Orthorhombic HfTi3C4 from first principles

HfTi3C4 was built from HfTi3Si4 (Pmm2; itself made from TiSi by substitution) by replacing Si by C.

VASP relaxed the cell in r2SCAN, with PBE PAW potentials (C, Ti_sv, Hf_pv), a 520 eV cutoff, Gaussian smearing of 0.1 eV. A copy was also relaxed with PBEsol (VASP) and the machine-learned potential PET-MAD-S 1.6.

Computing times, on virtual CPUs of a shared Intel Xeon server
Method | k-points | One run
r2SCAN (VASP) | 11×5×9 | not given
r2SCAN (GPAW) | 11×5×9 | 2.5 min on 8 CPUs
PBEsol (VASP) | 11×5×9 | not given
PET-MAD-S 1.6 | n/a | under 1 s on 1 CPU
One run is the wall time to compute the 8-atom cell from scratch, at fixed geometry with those k-points, plus any analysis of its bands, orbitals and charges, which differs between methods.

The cell's proportions changed by 44% as it relaxed. A machine-learned potential finds that this structure, once disturbed, distorts and gains at least 700 meV per atom. The formation energy's elemental references include diamond-cubic C. The density of states is a broadened average over interpolated bands, and can be 20% or more from the value at the Fermi level itself.

Property | Method and value
Formation energy (eV/atom) | r2SCAN gives −0.193, PBEsol gives −0.104, PET-MAD-S 1.6 gives −0.149
Volume per atom (Å³) | r2SCAN gives 11.34, PBEsol gives 10.90, PET-MAD-S 1.6 gives 11.69
Density of states at E_F (states/eV per atom) | r2SCAN gives 0.25, PBEsol gives 0.27

It has no band gap in r2SCAN, and the states at the Fermi level are mainly Ti d.

At 0 K, PET-MAD-S 1.6 finds it unstable, with imaginary vibration at the zone centre (down to 306i cm⁻¹).

The crystal is orthorhombic (Pmmm). Its primitive cell in extended XYZ format, in Å:
8
Lattice="-3.1825 0 0 0 -5.8911 0 0 0 4.8374" pbc="T T T"
C 0 -4.347 2.664
C 0 -1.544 2.664
C -1.591 -1.47 0.245
C -1.591 -4.421 0.245
Ti 0 -2.946 0.245
Ti -1.591 -2.946 2.664
Ti 0 0 0.245
Hf -1.591 0 2.664